Relaxed structures: ZrV2

In ZrV2, one Zr atom in 8 was replaced by Ti, Hf or Ta. All runs used one cell of 24 atoms, in which the atoms and the lattice relaxed.

Ti substituting for Zr in ZrV2 (Fd-3m), 1 in 8, relaxed in r2SCAN (VASP):
{"group": "P-43m", "cell": {"a": 7.31}, "sites": [["Ti", "1a", 0, 0, 0], ["V", "4e", 0.3739, 0.3739, 0.3739], ["V", "12i", 0.12, 0.12, 0.3669], ["Zr", "3c", 0, 0.5, 0.5], ["Zr", "4e", 0.2492, 0.2492, 0.7508]]}

Ti substituting for Zr in ZrV2 (Fd-3m), 1 in 8, relaxed in PBEsol (GPAW):
{"group": "P-43m", "cell": {"a": 7.237}, "sites": [["Ti", "1a", 0, 0, 0], ["V", "4e", 0.3745, 0.3745, 0.3745], ["V", "12i", 0.1216, 0.1216, 0.3689], ["Zr", "3c", 0, 0.5, 0.5], ["Zr", "4e", 0.2485, 0.2485, 0.7515]]}
